Relaxed structures: Sn4PtS10

Sheets with different numbers of (001) layers were taken from layered Sn4PtS10, stacked as in the bulk. Indices refer to the conventional cell of the ordered crystal (C2/m). On the hexagonal axes of the simpler crystal in which Sn and Pt aren't told apart, (001) is of the type {0001}. Each sheet stands free in vacuum, and its atoms and in-plane lattice relaxed.

A sheet of Sn4PtS10 (C2/m), 1 layer, relaxed in r2SCAN+D3(BJ) (VASP):
15
Lattice="15.7794 -0.0005 0 -0.418 3.6084 0 0 0 15.9707" pbc="T T F"
S 5.157 0.597 6.522
S 11.445 1.326 6.491
S 8.085 2.765 6.514
S 1.728 2.029 6.605
S 14.471 3.505 6.69
Sn 3.082 0.357 7.99
Sn 9.36 1.084 7.968
Pt -0.209 1.804 7.985
Sn 6.001 2.524 8.003
Sn 12.279 3.251 7.981
S 0.89 0.103 9.281
S 13.634 1.579 9.366
S 10.205 3.011 9.449
S 7.277 0.843 9.457
S 3.916 2.282 9.48

A sheet of Sn4PtS10 (C2/m), 1 layer, relaxed in rev-vdW-DF2 (VASP):
15
Lattice="15.8645 -0.0002 0 -0.4202 3.6272 0 0 0 15.9707" pbc="T T F"
S 5.184 0.601 6.502
S 11.505 1.333 6.47
S 8.127 2.779 6.494
S 1.729 2.038 6.592
S 14.558 3.524 6.683
Sn 3.101 0.359 7.99
Sn 9.41 1.09 7.967
Pt -0.21 1.814 7.985
Sn 6.034 2.537 8.004
Sn 12.343 3.268 7.98
S 0.887 0.103 9.288
S 13.716 1.589 9.378
S 7.318 0.848 9.477
S 3.939 2.294 9.501
S 10.26 3.026 9.469

A sheet of Sn4PtS10 (C2/m), 2 layers, relaxed in r2SCAN+D3(BJ) (VASP):
30
Lattice="15.7822 -0.0012 0 -0.4182 3.6104 0 0 0 21.7171" pbc="T T F"
S 5.15 0.597 6.436
S 11.485 1.33 6.439
S 8.097 2.767 6.41
S 1.719 2.029 6.562
S 14.481 3.507 6.674
Sn 3.088 0.358 7.932
Sn 9.372 1.086 7.864
Sn 6.011 2.526 7.902
Pt -0.199 1.806 7.966
Sn 12.29 3.253 7.954
S 0.912 0.106 9.25
S 7.288 0.844 9.348
S 13.644 1.58 9.349
S 3.939 2.286 9.402
S 10.189 3.01 9.364
S 11.472 1.329 12.316
S 5.222 0.605 12.353
S 1.767 2.034 12.368
S 8.123 2.77 12.369
S 14.498 3.509 12.467
Sn 3.12 0.361 13.763
Sn 9.4 1.089 13.815
Pt -0.172 1.809 13.751
Sn 12.323 3.257 13.785
Sn 6.038 2.529 13.853
S 0.93 0.108 15.043
S 13.691 1.586 15.155
S 7.314 0.847 15.308
S 3.926 2.284 15.278
S 10.261 3.018 15.281

A sheet of Sn4PtS10 (C2/m), 2 layers, relaxed in rev-vdW-DF2 (VASP):
30
Lattice="15.8889 -0.0012 0 -0.421 3.6347 0 0 0 21.7171" pbc="T T F"
S 8.153 2.786 6.434
S 5.183 0.6 6.466
S 11.572 1.34 6.477
S 1.718 2.041 6.61
S 14.591 3.532 6.737
Sn 9.438 1.093 7.907
Sn 6.055 2.543 7.948
Sn 3.112 0.36 7.987
Pt -0.198 1.819 8.035
Sn 12.374 3.275 8.017
S 0.917 0.106 9.324
S 7.342 0.85 9.414
S 13.747 1.592 9.431
S 10.253 3.029 9.434
S 3.972 2.302 9.474
S 11.543 1.337 12.243
S 5.262 0.61 12.283
S 1.768 2.047 12.286
S 8.173 2.788 12.303
S 14.598 3.533 12.393
Sn 3.141 0.364 13.7
Pt -0.176 1.821 13.682
Sn 12.403 3.278 13.73
Sn 9.46 1.096 13.769
Sn 6.077 2.546 13.81
S 0.924 0.107 14.98
S 13.797 1.598 15.107
S 3.943 2.298 15.24
S 7.362 0.853 15.284
S 10.332 3.039 15.251
